Relaxed structures: MgAu2PbSn2

The amount of Ge in MgAu2PbSn2 was varied, by putting it in place of one Sn atom (3-fold site) in cells of 42, 24 and 12 atoms. In each cell the atoms and the lattice relaxed.

Ge substituting for Sn (3-fold site) in MgAu2PbSn2 (R3m), 7.14% Ge, relaxed in PBEsol:
{"group": "R3", "cell": {"a": 12.123, "c": 23.88}, "sites": [["Au", "3a", 0, 0, 0.2725], ["Au", "3a", 0, 0, 0.7519], ["Au", "9b", 0.0461, 0.2313, 0.9399], ["Au", "9b", 0.0488, 0.2409, 0.4258], ["Au", "9b", 0.142, 0.7152, 0.2707], ["Au", "9b", 0.1425, 0.716, 0.7605], ["Ge", "3a", 0, 0, 0.91], ["Mg", "3a", 0, 0, 0.638], ["Mg", "9b", 0.0454, 0.2382, 0.3092], ["Mg", "9b", 0.1425, 0.7138, 0.6439], ["Pb", "3a", 0, 0, 0.1468], ["Pb", "9b", 0.0451, 0.226, 0.8146], ["Pb", "9b", 0.1437, 0.7145, 0.146], ["Sn", "3a", 0, 0, 0.3872], ["Sn", "9b", 0.0466, 0.2376, 0.055], ["Sn", "9b", 0.0488, 0.2414, 0.5651], ["Sn", "9b", 0.1415, 0.7144, 0.3852], ["Sn", "9b", 0.144, 0.7171, 0.8987]]}

Ge substituting for Sn (3-fold site) in MgAu2PbSn2 (R3m), 12.5% Ge, relaxed in PBEsol:
{"group": "R3m", "cell": {"a": 9.132, "c": 23.904}, "sites": [["Au", "3a", 0, 0, 0.1306], ["Au", "3a", 0, 0, 0.6082], ["Au", "9b", 0.1683, 0.3365, 0.952], ["Au", "9b", 0.1713, 0.3426, 0.4617], ["Ge", "3a", 0, 0, 0.7656], ["Mg", "3a", 0, 0, 0.4949], ["Mg", "9b", 0.1674, 0.3348, 0.8345], ["Pb", "3a", 0, 0, 0.0042], ["Pb", "9b", 0.175, 0.3501, 0.3378], ["Sn", "3a", 0, 0, 0.2464], ["Sn", "9b", 0.167, 0.334, 0.0878], ["Sn", "9b", 0.1691, 0.3383, 0.5763]]}

Ge substituting for Sn (3-fold site) in MgAu2PbSn2 (R3m), 25% Ge, relaxed in PBEsol:
12
Lattice="-4.54 0 0 2.27 -3.9318 0 0 2.6212 15.9293" pbc="T T T"
Au -2.27 -1.311 1.145
Sn 0 -2.621 2.094
Mg -2.27 -1.311 3.925
Au 0 -2.621 4.839
Sn 0 0 5.836
Pb 0 -2.621 7.886
Au 0 0 9.243
Sn -2.27 -1.311 10.175
Mg 0 0 12.054
Au -2.27 -1.311 12.898
Ge -2.27 1.311 13.706
Pb -2.27 -1.311 15.758
